Relaxed structures: Cu2CdSnSe4

In Cu2CdSnSe4, one Cu atom in 10 was replaced by P, Ti or Cr. All runs used one cell of 40 atoms, in which the atoms and the lattice relaxed.

Cu2CdSnSe4 (I-42m), relaxed in r2SCAN+rVV10:
{"group": "I-42m", "cell": {"a": 5.829, "c": 11.393}, "sites": [["Cd", "2a", 0, 0, 0], ["Cu", "4d", 0, 0.5, 0.25], ["Se", "8i", 0.2446, 0.2446, 0.3591], ["Sn", "2b", 0, 0, 0.5]]}

Cu2CdSnSe4 (I-42m), relaxed in HSE06:
{"group": "I-42m", "cell": {"a": 5.88, "c": 11.493}, "sites": [["Cd", "2a", 0, 0, 0], ["Cu", "4d", 0, 0.5, 0.25], ["Se", "8i", 0.2421, 0.2421, 0.3626], ["Sn", "2b", 0, 0, 0.5]]}

P substituting for Cu in Cu2CdSnSe4 (I-42m), 1 in 10, relaxed in r2SCAN:
40
Lattice="8.8676 -2.8721 5.8897 -8.7334 2.9 5.7002 -2.9114 -8.778 5.7392" pbc="T T T"
Cu -0.068 -3.042 2.703
Cu -2.902 -0.012 2.813
Se -1.482 -4.464 4.06
Se 1.23 -1.688 4.24
Sn -5.573 0.268 5.581
Sn -0.043 -5.855 5.692
Cd -2.946 -2.895 5.657
Sn 0.007 -0.016 5.769
Cd 2.961 -2.905 5.856
Se -7.074 -1.334 7.233
Se -1.455 -7.277 7.304
Se 1.385 -4.45 7.36
Se -4.334 -4.405 7.402
Se 7.365 -4.398 7.39
Se -1.521 -1.376 7.362
Cu 3.115 -5.71 8.421
Cu -2.902 -5.9 8.647
Cu -5.847 -2.918 8.586
Cu -0.084 -2.92 8.57
Cu -2.762 -0.028 8.954
P 0.379 -8.576 9.331
Se -7.33 -4.429 9.832
Se 4.474 -4.366 9.849
Se 1.521 -1.576 9.782
Se -4.379 -7.373 9.91
Se -1.421 -4.422 9.9
Se -4.325 -1.556 9.934
Se 4.575 -10.184 10.013
Se 1.984 -7.034 10.136
Sn -2.807 -2.945 11.494
Cd 0.256 -0.085 11.515
Cd -5.942 -5.93 11.577
Sn 3.212 -8.79 11.692
Cd 0.17 -5.641 11.664
Se -1.355 -7.36 13.044
Se -4.241 -4.437 13.031
Se 1.607 -10.176 13.165
Se -7.25 -7.104 13.768
Cu -2.768 -5.87 14.318
Cu 0.07 -8.77 14.446

P substituting for Cu in Cu2CdSnSe4 (I-42m), 1 in 10, relaxed in PBEsol:
40
Lattice="8.7646 -2.838 5.7934 -8.6567 2.8609 5.6419 -2.9249 -8.7627 5.6732" pbc="T T T"
Cu -0.121 -3.084 2.68
Cu -2.867 0.007 2.777
Se -1.529 -4.474 4.002
Se 1.225 -1.701 4.103
Sn -0.049 -5.836 5.636
Cd -2.944 -2.908 5.607
Sn -5.571 0.207 5.568
Cd -8.527 2.787 5.623
Cd 2.925 -2.882 5.749
Sn 0.005 -0.03 5.679
Se -7.063 -1.412 7.187
Se -1.409 -7.291 7.317
Se -4.311 -4.425 7.317
Se 1.366 -4.373 7.282
Se 7.29 -4.343 7.318
Se -1.529 -1.39 7.279
Cu 3.074 -5.64 8.296
Cu -5.805 -2.968 8.493
Cu -0.095 -2.886 8.484
Cu -2.896 -5.899 8.555
Cu -2.777 -0.038 8.815
P 0.246 -8.596 9.224
Se -7.278 -4.46 9.697
Se -1.426 -4.407 9.745
Se 4.435 -4.319 9.703
Se 1.479 -1.525 9.662
Se -4.392 -7.336 9.774
Se -4.324 -1.563 9.773
Se 4.481 -10.171 9.855
Se 1.892 -6.972 9.915
Sn -2.806 -2.934 11.354
Sn 3.081 -8.738 11.489
Cd -5.918 -5.913 11.46
Cd 0.122 -5.667 11.48
Se -1.378 -7.338 12.892
Se -4.243 -4.432 12.898
Se 1.511 -10.152 12.999
Se -7.257 -7.137 13.55
Cu -2.813 -5.893 14.136
Cu 0.019 -8.745 14.256

P substituting for Cu in Cu2CdSnSe4 (I-42m), 1 in 10, relaxed in HSE06 (doubtful: this method may have relaxed the cell to another structure than the given one):
40
Lattice="8.7841 -2.9612 6.0596 -8.6132 3.0292 5.8266 -2.7353 -8.7153 5.8441" pbc="T T T"
Cu 0.232 -2.854 2.713
Cu -2.831 -0.15 2.918
Se -1.202 -4.239 4.153
Se 1.586 -1.407 4.57
Sn -5.272 0.278 5.565
Sn 0.043 -5.815 5.743
Cd -2.808 -2.823 5.757
Cd 3.142 -3.07 6.167
Se -1.496 -7.168 7.194
Se -6.799 -1.154 7.326
Se 1.398 -4.521 7.517
Se 7.374 -4.492 7.513
Se -4.15 -4.318 7.533
Se -1.467 -1.283 7.531
Cu 2.941 -6 8.731
Cu -0.028 -2.887 8.74
Cu -5.653 -2.777 8.728
Cu -2.746 -5.839 8.857
Cu -2.872 0.235 9.027
P 0.236 -8.463 9.396
Se 1.624 -1.655 10.045
Se 4.407 -4.62 10.073
Se -7.117 -4.261 10.056
Se 4.615 -10.131 10.225
Se -4.163 -7.353 10.164
Se -1.311 -4.37 10.208
Se -4.141 -1.472 10.22
Se 1.85 -7.301 10.625
Cd 0.257 -0.098 11.599
Cd -5.821 -5.858 11.767
Sn -2.704 -2.915 11.797
Sn -2.709 -8.56 11.886
Cd 0.282 -5.495 12.018
Sn 3.385 -8.872 12.056
Se -4.144 -4.399 13.303
Se -1.204 -7.209 13.447
Se 1.827 -10.189 13.575
Se -7.281 -6.876 13.912
Cu -2.556 -5.599 14.748
Cu 0.229 -8.7 14.782

Ti substituting for Cu in Cu2CdSnSe4 (I-42m), 1 in 10, spin-polarized, relaxed in r2SCAN:
{"group": "I-4", "cell": {"a": 13.145, "c": 11.589}, "sites": [["Cd", "2d", 0, 0.5, 0.75], ["Cd", "8g", 0.0981, 0.2038, 0.2551], ["Cu", "2b", 0, 0, 0.5], ["Cu", "8g", 0.0992, 0.6989, 0.4994], ["Cu", "8g", 0.1014, 0.6985, 0.0059], ["Se", "8g", 0.0493, 0.3528, 0.1107], ["Se", "8g", 0.0508, 0.8433, 0.8859], ["Se", "8g", 0.051, 0.3504, 0.6064], ["Se", "8g", 0.0527, 0.8506, 0.3931], ["Se", "8g", 0.2465, 0.2509, 0.8911], ["Sn", "2c", 0, 0.5, 0.25], ["Sn", "8g", 0.1025, 0.2028, 0.7449], ["Ti", "2a", 0, 0, 0]]}

Ti substituting for Cu in Cu2CdSnSe4 (I-42m), 1 in 10, spin-polarized, relaxed in PBEsol (doubtful):
{"group": "I-4", "cell": {"a": 12.994, "c": 11.602}, "sites": [["Cd", "2d", 0, 0.5, 0.75], ["Cd", "8g", 0.0961, 0.2043, 0.2568], ["Cu", "2b", 0, 0, 0.5], ["Cu", "8g", 0.0966, 0.6964, 0.5002], ["Cu", "8g", 0.1034, 0.7022, 0.011], ["Se", "8g", 0.0491, 0.3511, 0.1101], ["Se", "8g", 0.0521, 0.8493, 0.3962], ["Se", "8g", 0.0543, 0.8495, 0.8927], ["Se", "8g", 0.0545, 0.3552, 0.6025], ["Se", "8g", 0.2449, 0.7463, 0.6094], ["Sn", "2c", 0, 0.5, 0.25], ["Sn", "8g", 0.1003, 0.2038, 0.7435], ["Ti", "2a", 0, 0, 0]]}

Ti substituting for Cu in Cu2CdSnSe4 (I-42m), 1 in 10, spin-polarized, relaxed in r2SCAN+rVV10:
{"group": "I-4", "cell": {"a": 13.081, "c": 11.525}, "sites": [["Cd", "2d", 0, 0.5, 0.75], ["Cd", "8g", 0.0979, 0.2038, 0.2552], ["Cu", "2b", 0, 0, 0.5], ["Cu", "8g", 0.0991, 0.6988, 0.4995], ["Cu", "8g", 0.1014, 0.6987, 0.0064], ["Se", "8g", 0.0494, 0.3526, 0.1105], ["Se", "8g", 0.0511, 0.8431, 0.8859], ["Se", "8g", 0.0511, 0.3508, 0.6059], ["Se", "8g", 0.0527, 0.8506, 0.3936], ["Se", "8g", 0.2466, 0.251, 0.8914], ["Sn", "2c", 0, 0.5, 0.25], ["Sn", "8g", 0.1026, 0.2029, 0.7446], ["Ti", "2a", 0, 0, 0]]}

Ti substituting for Cu in Cu2CdSnSe4 (I-42m), 1 in 10, spin-polarized, relaxed in HSE06:
{"group": "I-4", "cell": {"a": 13.228, "c": 11.591}, "sites": [["Cd", "2d", 0, 0.5, 0.75], ["Cd", "8g", 0.0985, 0.2041, 0.2553], ["Cu", "2b", 0, 0, 0.5], ["Cu", "8g", 0.0995, 0.6992, 0.4997], ["Cu", "8g", 0.1006, 0.6983, 0.0049], ["Se", "8g", 0.049, 0.8424, 0.881], ["Se", "8g", 0.0491, 0.3539, 0.1136], ["Se", "8g", 0.0512, 0.3486, 0.61], ["Se", "8g", 0.054, 0.8511, 0.3898], ["Se", "8g", 0.245, 0.2494, 0.8885], ["Sn", "2c", 0, 0.5, 0.25], ["Sn", "8g", 0.1028, 0.2025, 0.745], ["Ti", "2a", 0, 0, 0]]}

Cr substituting for Cu in Cu2CdSnSe4 (I-42m), 1 in 10, spin-polarized, relaxed in r2SCAN:
{"group": "I-4", "cell": {"a": 13.126, "c": 11.536}, "sites": [["Cd", "2d", 0, 0.5, 0.75], ["Cd", "8g", 0.0997, 0.2019, 0.2546], ["Cr", "2a", 0, 0, 0], ["Cu", "2b", 0, 0, 0.5], ["Cu", "8g", 0.0994, 0.6977, 0.0031], ["Cu", "8g", 0.1006, 0.6998, 0.4998], ["Se", "8g", 0.0497, 0.8423, 0.8842], ["Se", "8g", 0.0497, 0.3531, 0.1114], ["Se", "8g", 0.0502, 0.3481, 0.6076], ["Se", "8g", 0.0542, 0.8513, 0.3917], ["Se", "8g", 0.245, 0.2479, 0.8915], ["Sn", "2c", 0, 0.5, 0.25], ["Sn", "8g", 0.1006, 0.2019, 0.747]]}

Cr substituting for Cu in Cu2CdSnSe4 (I-42m), 1 in 10, spin-polarized, relaxed in PBEsol:
{"group": "I-4", "cell": {"a": 13.029, "c": 11.439}, "sites": [["Cd", "2d", 0, 0.5, 0.75], ["Cd", "8g", 0.0987, 0.2021, 0.2526], ["Cr", "2a", 0, 0, 0], ["Cu", "2b", 0, 0, 0.5], ["Cu", "8g", 0.0999, 0.6996, 0.4996], ["Cu", "8g", 0.1005, 0.6982, 0.003], ["Se", "8g", 0.0498, 0.3516, 0.1079], ["Se", "8g", 0.05, 0.3493, 0.6064], ["Se", "8g", 0.0508, 0.8446, 0.8894], ["Se", "8g", 0.0519, 0.8507, 0.3935], ["Se", "8g", 0.2481, 0.25, 0.8931], ["Sn", "2c", 0, 0.5, 0.25], ["Sn", "8g", 0.1015, 0.2014, 0.7479]]}

Cr substituting for Cu in Cu2CdSnSe4 (I-42m), 1 in 10, spin-polarized, relaxed in r2SCAN+rVV10:
{"group": "I-4", "cell": {"a": 13.059, "c": 11.475}, "sites": [["Cd", "2d", 0, 0.5, 0.75], ["Cd", "8g", 0.0997, 0.202, 0.2551], ["Cr", "2a", 0, 0, 0], ["Cu", "2b", 0, 0, 0.5], ["Cu", "8g", 0.0991, 0.6979, 0.0033], ["Cu", "8g", 0.1006, 0.6997, 0.4999], ["Se", "8g", 0.05, 0.8425, 0.8842], ["Se", "8g", 0.05, 0.3528, 0.1112], ["Se", "8g", 0.0503, 0.3485, 0.6071], ["Se", "8g", 0.0541, 0.8512, 0.3922], ["Se", "8g", 0.2449, 0.2479, 0.8919], ["Sn", "2c", 0, 0.5, 0.25], ["Sn", "8g", 0.1006, 0.202, 0.7468]]}

Cr substituting for Cu in Cu2CdSnSe4 (I-42m), 1 in 10, spin-polarized, relaxed in HSE06:
{"group": "I-4", "cell": {"a": 13.183, "c": 11.543}, "sites": [["Cd", "2d", 0, 0.5, 0.75], ["Cd", "8g", 0.1, 0.2008, 0.2536], ["Cr", "2a", 0, 0, 0], ["Cu", "2b", 0, 0, 0.5], ["Cu", "8g", 0.0991, 0.6968, 0.0029], ["Cu", "8g", 0.1014, 0.7005, 0.4997], ["Se", "8g", 0.0484, 0.8414, 0.882], ["Se", "8g", 0.0496, 0.3544, 0.1145], ["Se", "8g", 0.05, 0.3467, 0.6105], ["Se", "8g", 0.0557, 0.852, 0.3879], ["Se", "8g", 0.2439, 0.247, 0.888], ["Sn", "2c", 0, 0.5, 0.25], ["Sn", "8g", 0.0995, 0.2021, 0.7478]]}
